Relaxed structures: Na4LiF5

In Na4LiF5, one Na atom in 12 (site 1 of 2) was replaced by K or Hg. All runs used one cell of 30 atoms, in which the atoms and the lattice relaxed.

K substituting for Na (site 1 of 2) in Na4LiF5 (R-3m), 1 in 12, relaxed in PBEsol (Quantum ESPRESSO):
30
Lattice="-0.0003 -5.6005 -0.0001 -4.8506 -2.8005 -0.0002 -1.6173 -0.9337 -13.2858" pbc="T T T"
Na -3.234 -5.601 -11.904
Na -4.851 -2.801 -11.904
K -1.617 -2.801 -11.905
F -3.335 -7.41 -10.428
F -1.618 -4.784 -10.428
F -4.751 -4.609 -10.428
Na -4.858 -6.531 -9.065
Na -3.228 -3.73 -9.065
Na -1.617 -0.941 -9.065
F -4.852 -8.401 -7.698
F -3.234 -5.601 -7.698
F -1.618 -2.801 -7.74
Li -3.255 -7.455 -6.617
Li -4.83 -4.656 -6.617
Li -1.617 -4.691 -6.617
F -4.849 -6.532 -5.523
F -3.237 -3.736 -5.522
F -1.614 -0.933 -5.523
Na -4.851 -8.4 -4.168
Na -3.233 -5.601 -4.168
Na -1.618 -2.801 -4.175
F -4.851 -4.668 -2.794
F -1.617 -4.667 -2.825
F -3.233 -1.867 -2.825
Na -4.851 -6.529 -1.459
Na -3.238 -3.736 -1.459
Na -1.613 -0.936 -1.458
F -4.851 -8.285 -0.095
F -3.134 -5.659 -0.095
F -1.717 -2.858 -0.094

Hg substituting for Na (site 1 of 2) in Na4LiF5 (R-3m), 1 in 12, spin-polarized, relaxed in PBEsol (Quantum ESPRESSO) (doubtful):
30
Lattice="-0.0004 -5.6008 -0.0001 -4.8511 -2.8008 -0.0002 -1.6175 -0.9339 -13.3392" pbc="T T T"
Na -3.235 -5.602 -11.952
Na -4.852 -2.801 -11.952
Hg -1.617 -2.801 -11.952
F -3.349 -7.403 -10.442
F -1.618 -4.799 -10.442
F -4.738 -4.602 -10.441
Na -4.875 -6.521 -9.091
Na -3.212 -3.722 -9.091
Na -1.617 -0.961 -9.091
F -1.619 -2.802 -7.752
F -4.852 -8.4 -7.725
F -3.233 -5.602 -7.725
Li -3.265 -7.45 -6.641
Li -4.822 -4.651 -6.635
Li -1.617 -4.703 -6.641
F -4.844 -6.535 -5.544
F -1.614 -6.528 -5.544
F -3.244 -3.74 -5.543
Na -4.851 -8.398 -4.186
Na -3.231 -5.603 -4.186
Na -1.62 -2.802 -4.201
F -4.852 -4.668 -2.825
F -1.617 -4.666 -2.841
F -3.233 -1.868 -2.841
Na -4.852 -6.511 -1.476
Na -3.254 -3.745 -1.476
Na -1.597 -0.946 -1.476
F -4.852 -8.273 -0.125
F -3.123 -5.666 -0.125
F -1.729 -2.865 -0.123
